Relaxed structures: BN

In BN, every N atom was replaced by P or As. Each began in the structure of BN, and the atoms and the lattice relaxed within its symmetry.

BP (P63/mmc), relaxed in rev-vdW-DF2 (Quantum ESPRESSO):
{"group": "P6_3/mmc", "cell": {"a": 3.215, "c": 7.148}, "sites": [["B", "2b", 0, 0, 0.25], ["P", "2d", "1/3", "2/3", 0.75]]}
